Relaxed structures: Y4As3Sb

In Y4As3Sb, one Sb atom in 4 was replaced by Ge or Te. All runs used one cell of 32 atoms, in which the atoms and the lattice relaxed.

Ge substituting for Sb in Y4As3Sb (Cmmm), 1 in 4, relaxed in r2SCAN:
{"group": "Immm", "cell": {"a": 8.362, "b": 11.809, "c": 16.657}, "sites": [["As", "2a", 0, 0, 0], ["As", "2c", 0, 0, 0.5], ["As", "4i", 0, 0, 0.2472], ["As", "16o", 0.2498, 0.2499, 0.375], ["Ge", "2b", 0, 0.5, 0.5], ["Sb", "2d", 0, 0.5, 0], ["Sb", "4j", 0, 0.5, 0.2499], ["Y", "4g", 0, 0.2445, 0], ["Y", "4h", 0, 0.2524, 0.5], ["Y", "8l", 0, 0.244, 0.2495], ["Y", "8m", 0.2371, 0, 0.3746], ["Y", "8m", 0.247, 0, 0.1209]]}

Ge substituting for Sb in Y4As3Sb (Cmmm), 1 in 4, relaxed in PBEsol:
{"group": "Immm", "cell": {"a": 8.253, "b": 11.647, "c": 16.423}, "sites": [["As", "2a", 0, 0, 0], ["As", "2c", 0, 0, 0.5], ["As", "4i", 0, 0, 0.2468], ["As", "16o", 0.2497, 0.2499, 0.375], ["Ge", "2b", 0, 0.5, 0.5], ["Sb", "2d", 0, 0.5, 0], ["Sb", "4j", 0, 0.5, 0.25], ["Y", "4g", 0, 0.2442, 0], ["Y", "4h", 0, 0.2511, 0.5], ["Y", "8l", 0, 0.244, 0.2496], ["Y", "8m", 0.2369, 0, 0.3745], ["Y", "8m", 0.2457, 0, 0.1213]]}

Te substituting for Sb in Y4As3Sb (Cmmm), 1 in 4, relaxed in r2SCAN:
{"group": "Immm", "cell": {"a": 8.384, "b": 11.843, "c": 16.719}, "sites": [["As", "2a", 0, 0, 0], ["As", "2c", 0, 0, 0.5], ["As", "4i", 0, 0, 0.2507], ["As", "16o", 0.2491, 0.2509, 0.3754], ["Sb", "2d", 0, 0.5, 0], ["Sb", "4j", 0, 0.5, 0.2503], ["Te", "2b", 0, 0.5, 0.5], ["Y", "4g", 0, 0.2448, 0], ["Y", "4h", 0, 0.2414, 0.5], ["Y", "8l", 0, 0.2451, 0.2504], ["Y", "8m", 0.2356, 0, 0.127], ["Y", "8m", 0.24, 0, 0.3753]]}

Te substituting for Sb in Y4As3Sb (Cmmm), 1 in 4, relaxed in PBEsol:
{"group": "Immm", "cell": {"a": 8.272, "b": 11.686, "c": 16.497}, "sites": [["As", "2a", 0, 0, 0], ["As", "2c", 0, 0, 0.5], ["As", "4i", 0, 0, 0.2507], ["As", "16o", 0.2492, 0.2508, 0.3753], ["Sb", "2d", 0, 0.5, 0], ["Sb", "4j", 0, 0.5, 0.2501], ["Te", "2b", 0, 0.5, 0.5], ["Y", "4g", 0, 0.2445, 0], ["Y", "4h", 0, 0.2419, 0.5], ["Y", "8l", 0, 0.2447, 0.2503], ["Y", "8m", 0.236, 0, 0.1266], ["Y", "8m", 0.2392, 0, 0.3753]]}
